Relaxed structures: Ag3BO3

Biaxial strain was applied to Ag3BO3 in the (0001) plane. Positive strain is tensile. The atoms and the rest of the lattice relaxed, so that the only stress is the imposed one.

Ag3BO3 (R-3c), relaxed in PBE (VASP):
{"group": "R-3c", "cell": {"a": 9.825, "c": 14.445}, "sites": [["Ag", "36f", 0.0007, 0.4991, 0.6252], ["B", "12c", 0, 0, 0.1244], ["O", "36f", 0.0023, 0.1425, 0.6242]]}

Ag3BO3 (R-3c), -0.75% biaxial strain in the (0001) plane, relaxed in PBE (VASP):
{"group": "R-3c", "cell": {"a": 9.752, "c": 14.695}, "sites": [["Ag", "36f", 0.0003, 0.5001, 0.1255], ["B", "12c", 0, 0, 0.1241], ["O", "36f", 0.0011, 0.1429, 0.624]]}

Ag3BO3 (R-3c), +0.75% biaxial strain in the (0001) plane, relaxed in PBE (VASP):
{"group": "R-3c", "cell": {"a": 9.899, "c": 14.189}, "sites": [["Ag", "36f", 0.0011, 0.4979, 0.6248], ["B", "12c", 0, 0, 0.1247], ["O", "36f", 0.0039, 0.1423, 0.6245]]}

Ag3BO3 (R-3c), +1.5% biaxial strain in the (0001) plane, relaxed in PBE (VASP):
{"group": "R-3c", "cell": {"a": 9.973, "c": 13.931}, "sites": [["Ag", "36f", 0.0015, 0.4965, 0.6243], ["B", "12c", 0, 0, 0.1249], ["O", "36f", 0.0055, 0.142, 0.6246]]}

Ag3BO3 (R-3c), +1.5% biaxial strain in the (0001) plane, other dimensions held, relaxed in PBE (VASP):
{"group": "R-3c", "cell": {"a": 9.973, "c": 14.445}, "sites": [["Ag", "36f", 0.0007, 0.4988, 0.6253], ["B", "12c", 0, 0, 0.1243], ["O", "36f", 0.0025, 0.1411, 0.6242]]}
